Relaxed structures: LaPd2Ga3

In LaPd2Ga3, every Ga atom was replaced by Al, Si or Ge. Each began in the structure of LaPd2Ga3, and the atoms and the lattice relaxed within its symmetry.

LaPd2Ga3 (P6/mmm), relaxed in PBE (GPAW):
{"group": "P6/mmm", "cell": {"a": 5.502, "c": 4.316}, "sites": [["Ga", "3g", 0, 0.5, 0.5], ["La", "1a", 0, 0, 0], ["Pd", "2c", "1/3", "2/3", 0]]}

LaPd2Al3 (P6/mmm), relaxed in PBEsol (our DFT code):
{"group": "P6/mmm", "cell": {"a": 5.469, "c": 4.217}, "sites": [["Al", "3g", 0, 0.5, 0.5], ["La", "1a", 0, 0, 0], ["Pd", "2c", "1/3", "2/3", 0]]}

LaPd2Al3 (P6/mmm), relaxed in PBE (GPAW):
{"group": "P6/mmm", "cell": {"a": 5.542, "c": 4.263}, "sites": [["Al", "3g", 0, 0.5, 0.5], ["La", "1a", 0, 0, 0], ["Pd", "2c", "1/3", "2/3", 0]]}

LaPd2Si3 (P6/mmm), relaxed in PBE (GPAW):
{"group": "P6/mmm", "cell": {"a": 5.412, "c": 4.165}, "sites": [["La", "1a", 0, 0, 0], ["Pd", "2c", "1/3", "2/3", 0], ["Si", "3g", 0, 0.5, 0.5]]}

LaPd2Si3 (P6/mmm), relaxed in r2SCAN (our DFT code):
{"group": "P6/mmm", "cell": {"a": 5.363, "c": 4.153}, "sites": [["La", "1a", 0, 0, 0], ["Pd", "2c", "1/3", "2/3", 0], ["Si", "3g", 0, 0.5, 0.5]]}

LaPd2Ge3 (P6/mmm), relaxed in PBE (GPAW):
{"group": "P6/mmm", "cell": {"a": 5.61, "c": 4.281}, "sites": [["Ge", "3g", 0, 0.5, 0.5], ["La", "1a", 0, 0, 0], ["Pd", "2c", "1/3", "2/3", 0]]}

LaPd2Ge3 (P6/mmm), relaxed in r2SCAN (our DFT code):
{"group": "P6/mmm", "cell": {"a": 5.555, "c": 4.259}, "sites": [["Ge", "3g", 0, 0.5, 0.5], ["La", "1a", 0, 0, 0], ["Pd", "2c", "1/3", "2/3", 0]]}

LaPd2Si3 (P6/mmm), held on the lattice of LaPd2Ga3, relaxed in PBEsol (our DFT code):
{"group": "P6/mmm", "cell": {"a": 5.393, "c": 4.267}, "sites": [["La", "1a", 0, 0, 0], ["Pd", "2c", "1/3", "2/3", 0], ["Si", "3g", 0, 0.5, 0.5]]}

LaPd2Si3 (P6/mmm), held on the lattice of LaPd2Ga3, relaxed in PBE (GPAW):
{"group": "P6/mmm", "cell": {"a": 5.501, "c": 4.316}, "sites": [["La", "1a", 0, 0, 0], ["Pd", "2c", "1/3", "2/3", 0], ["Si", "3g", 0, 0.5, 0.5]]}

LaPd2Si3 (P6/mmm), held on the lattice of LaPd2Ga3, relaxed in r2SCAN (our DFT code):
{"group": "P6/mmm", "cell": {"a": 5.431, "c": 4.305}, "sites": [["La", "1a", 0, 0, 0], ["Pd", "2c", "1/3", "2/3", 0], ["Si", "3g", 0, 0.5, 0.5]]}
